Relaxed structures: ZrPt2Ag

In ZrPt2Ag, one Pt atom in 16 was replaced by Cu, Ga or Ir. All runs used one cell of 32 atoms, in which the atoms and the lattice relaxed.

ZrPt2Ag (I4/mmm), relaxed in PBEsol:
{"group": "I4/mmm", "cell": {"a": 4.068, "c": 7.939}, "sites": [["Ag", "2b", 0, 0, 0.5], ["Pt", "4d", 0, 0.5, 0.25], ["Zr", "2a", 0, 0, 0]]}

ZrPt2Ag (I4/mmm), relaxed in HSE03:
{"group": "I4/mmm", "cell": {"a": 4.104, "c": 7.948}, "sites": [["Ag", "2b", 0, 0, 0.5], ["Pt", "4d", 0, 0.5, 0.25], ["Zr", "2a", 0, 0, 0]]}

ZrPt2Ag (I4/mmm), relaxed in HSE06:
{"group": "I4/mmm", "cell": {"a": 4.1, "c": 7.946}, "sites": [["Ag", "2b", 0, 0, 0.5], ["Pt", "4d", 0, 0.5, 0.25], ["Zr", "2a", 0, 0, 0]]}

Cu substituting for Pt in ZrPt2Ag (I4/mmm), 1 in 16, relaxed in r2SCAN:
{"group": "I-4m2", "cell": {"a": 8.188, "c": 15.971}, "sites": [["Ag", "8i", 0, 0.2517, 0.1251], ["Ag", "8i", 0, 0.2565, 0.627], ["Cu", "2d", 0, 0.5, 0.75], ["Pt", "2a", 0, 0, 0], ["Pt", "2b", 0, 0, 0.5], ["Pt", "2c", 0, 0.5, 0.25], ["Pt", "4e", 0, 0, 0.2505], ["Pt", "4f", 0, 0.5, 0.5004], ["Pt", "8g", 0.249, 0.249, 0.5], ["Pt", "8h", 0.2476, 0.2524, 0.75], ["Zr", "8i", 0, 0.2466, 0.8764], ["Zr", "8i", 0, 0.2481, 0.375]]}

Cu substituting for Pt in ZrPt2Ag (I4/mmm), 1 in 16, relaxed in PBEsol:
{"group": "I-4m2", "cell": {"a": 8.105, "c": 15.94}, "sites": [["Ag", "8i", 0, 0.2515, 0.125], ["Ag", "8i", 0, 0.2558, 0.6268], ["Cu", "2d", 0, 0.5, 0.75], ["Pt", "2a", 0, 0, 0], ["Pt", "2b", 0, 0, 0.5], ["Pt", "2c", 0, 0.5, 0.25], ["Pt", "4e", 0, 0, 0.2504], ["Pt", "4f", 0, 0.5, 0.5004], ["Pt", "8g", 0.2491, 0.2491, 0.5], ["Pt", "8h", 0.2477, 0.2523, 0.75], ["Zr", "8i", 0, 0.2469, 0.8761], ["Zr", "8i", 0, 0.2483, 0.375]]}

Cu substituting for Pt in ZrPt2Ag (I4/mmm), 1 in 16, relaxed in HSE03:
{"group": "I-4m2", "cell": {"a": 8.179, "c": 15.97}, "sites": [["Ag", "8i", 0, 0.2519, 0.125], ["Ag", "8i", 0, 0.2561, 0.6269], ["Cu", "2d", 0, 0.5, 0.75], ["Pt", "2a", 0, 0, 0], ["Pt", "2b", 0, 0, 0.5], ["Pt", "2c", 0, 0.5, 0.25], ["Pt", "4e", 0, 0, 0.2505], ["Pt", "4f", 0, 0.5, 0.5007], ["Pt", "8g", 0.249, 0.249, 0.5], ["Pt", "8h", 0.2482, 0.2518, 0.75], ["Zr", "8i", 0, 0.2458, 0.8767], ["Zr", "8i", 0, 0.2481, 0.375]]}

Cu substituting for Pt in ZrPt2Ag (I4/mmm), 1 in 16, relaxed in HSE06:
{"group": "I-4m2", "cell": {"a": 8.17, "c": 15.968}, "sites": [["Ag", "8i", 0, 0.2519, 0.125], ["Ag", "8i", 0, 0.2561, 0.6268], ["Cu", "2d", 0, 0.5, 0.75], ["Pt", "2a", 0, 0, 0], ["Pt", "2b", 0, 0, 0.5], ["Pt", "2c", 0, 0.5, 0.25], ["Pt", "4e", 0, 0, 0.2505], ["Pt", "4f", 0, 0.5, 0.5007], ["Pt", "8g", 0.2491, 0.2491, 0.5], ["Pt", "8h", 0.2482, 0.2518, 0.75], ["Zr", "8i", 0, 0.2458, 0.8767], ["Zr", "8i", 0, 0.2481, 0.375]]}

Ga substituting for Pt in ZrPt2Ag (I4/mmm), 1 in 16, relaxed in r2SCAN:
{"group": "I-4m2", "cell": {"a": 8.201, "c": 16.023}, "sites": [["Ag", "8i", 0, 0.2524, 0.1252], ["Ag", "8i", 0, 0.2559, 0.6261], ["Ga", "2d", 0, 0.5, 0.75], ["Pt", "2a", 0, 0, 0], ["Pt", "2b", 0, 0, 0.5], ["Pt", "2c", 0, 0.5, 0.25], ["Pt", "4e", 0, 0, 0.2505], ["Pt", "4f", 0, 0.5, 0.0004], ["Pt", "8g", 0.2487, 0.2487, 0.5], ["Pt", "8h", 0.2476, 0.2524, 0.75], ["Zr", "8i", 0, 0.2434, 0.8776], ["Zr", "8i", 0, 0.2484, 0.3751]]}

Ga substituting for Pt in ZrPt2Ag (I4/mmm), 1 in 16, relaxed in PBEsol:
{"group": "I-4m2", "cell": {"a": 8.117, "c": 15.99}, "sites": [["Ag", "8i", 0, 0.2524, 0.1251], ["Ag", "8i", 0, 0.2557, 0.626], ["Ga", "2d", 0, 0.5, 0.75], ["Pt", "2a", 0, 0, 0], ["Pt", "2b", 0, 0, 0.5], ["Pt", "2c", 0, 0.5, 0.25], ["Pt", "4e", 0, 0, 0.2505], ["Pt", "4f", 0, 0.5, 0.0002], ["Pt", "8g", 0.2488, 0.2488, 0.5], ["Pt", "8h", 0.2479, 0.2521, 0.75], ["Zr", "8i", 0, 0.2433, 0.8775], ["Zr", "8i", 0, 0.2483, 0.3752]]}

Ga substituting for Pt in ZrPt2Ag (I4/mmm), 1 in 16, relaxed in HSE03:
{"group": "I-4m2", "cell": {"a": 8.184, "c": 16.039}, "sites": [["Ag", "8i", 0, 0.2525, 0.1252], ["Ag", "8i", 0, 0.2565, 0.6261], ["Ga", "2d", 0, 0.5, 0.75], ["Pt", "2a", 0, 0, 0], ["Pt", "2b", 0, 0, 0.5], ["Pt", "2c", 0, 0.5, 0.25], ["Pt", "4e", 0, 0, 0.2505], ["Pt", "4f", 0, 0.5, 0.0004], ["Pt", "8g", 0.2486, 0.2486, 0.5], ["Pt", "8h", 0.2477, 0.2523, 0.75], ["Zr", "8i", 0, 0.2427, 0.8781], ["Zr", "8i", 0, 0.2482, 0.3753]]}

Ga substituting for Pt in ZrPt2Ag (I4/mmm), 1 in 16, relaxed in HSE06:
{"group": "I-4m2", "cell": {"a": 8.174, "c": 16.041}, "sites": [["Ag", "8i", 0, 0.2525, 0.1252], ["Ag", "8i", 0, 0.2566, 0.6261], ["Ga", "2d", 0, 0.5, 0.75], ["Pt", "2a", 0, 0, 0], ["Pt", "2b", 0, 0, 0.5], ["Pt", "2c", 0, 0.5, 0.25], ["Pt", "4e", 0, 0, 0.2506], ["Pt", "4f", 0, 0.5, 0.0005], ["Pt", "8g", 0.2486, 0.2486, 0.5], ["Pt", "8h", 0.2478, 0.2522, 0.75], ["Zr", "8i", 0, 0.2426, 0.8782], ["Zr", "8i", 0, 0.2481, 0.3753]]}

Ir substituting for Pt in ZrPt2Ag (I4/mmm), 1 in 16, relaxed in r2SCAN:
{"group": "I-4m2", "cell": {"a": 8.242, "c": 15.807}, "sites": [["Ag", "8i", 0, 0.2491, 0.1248], ["Ag", "8i", 0, 0.2493, 0.6253], ["Ir", "2d", 0, 0.5, 0.75], ["Pt", "2a", 0, 0, 0], ["Pt", "2b", 0, 0, 0.5], ["Pt", "2c", 0, 0.5, 0.25], ["Pt", "4e", 0, 0, 0.2501], ["Pt", "4f", 0, 0.5, 0.0002], ["Pt", "8g", 0.2497, 0.2497, 0], ["Pt", "8h", 0.2497, 0.2503, 0.25], ["Zr", "8i", 0, 0.2509, 0.3754], ["Zr", "8i", 0, 0.2529, 0.8728]]}

Ir substituting for Pt in ZrPt2Ag (I4/mmm), 1 in 16, relaxed in PBEsol:
{"group": "I-4m2", "cell": {"a": 8.153, "c": 15.791}, "sites": [["Ag", "8i", 0, 0.2492, 0.1248], ["Ag", "8i", 0, 0.2495, 0.6254], ["Ir", "2d", 0, 0.5, 0.75], ["Pt", "2a", 0, 0, 0], ["Pt", "2b", 0, 0, 0.5], ["Pt", "2c", 0, 0.5, 0.25], ["Pt", "4e", 0, 0, 0.2501], ["Pt", "4f", 0, 0.5, 0.0002], ["Pt", "8g", 0.2497, 0.2497, 0], ["Pt", "8h", 0.2497, 0.2503, 0.25], ["Zr", "8i", 0, 0.2507, 0.3754], ["Zr", "8i", 0, 0.2526, 0.8731]]}

Ir substituting for Pt in ZrPt2Ag (I4/mmm), 1 in 16, relaxed in HSE03:
{"group": "I-4m2", "cell": {"a": 8.233, "c": 15.785}, "sites": [["Ag", "8i", 0, 0.2491, 0.1248], ["Ag", "8i", 0, 0.2493, 0.6253], ["Ir", "2d", 0, 0.5, 0.75], ["Pt", "2a", 0, 0, 0], ["Pt", "2b", 0, 0, 0.5], ["Pt", "2c", 0, 0.5, 0.25], ["Pt", "4e", 0, 0, 0.2501], ["Pt", "4f", 0, 0.5, 0.0002], ["Pt", "8g", 0.2497, 0.2497, 0], ["Pt", "8h", 0.2497, 0.2503, 0.25], ["Zr", "8i", 0, 0.2509, 0.3754], ["Zr", "8i", 0, 0.2531, 0.8726]]}

Ir substituting for Pt in ZrPt2Ag (I4/mmm), 1 in 16, relaxed in HSE06:
{"group": "I-4m2", "cell": {"a": 8.226, "c": 15.776}, "sites": [["Ag", "8i", 0, 0.2491, 0.1247], ["Ag", "8i", 0, 0.2493, 0.6254], ["Ir", "2d", 0, 0.5, 0.75], ["Pt", "2a", 0, 0, 0], ["Pt", "2b", 0, 0, 0.5], ["Pt", "2c", 0, 0.5, 0.25], ["Pt", "4e", 0, 0, 0.2501], ["Pt", "4f", 0, 0.5, 0.0002], ["Pt", "8g", 0.2497, 0.2497, 0], ["Pt", "8h", 0.2496, 0.2504, 0.25], ["Zr", "8i", 0, 0.2509, 0.3754], ["Zr", "8i", 0, 0.2531, 0.8726]]}
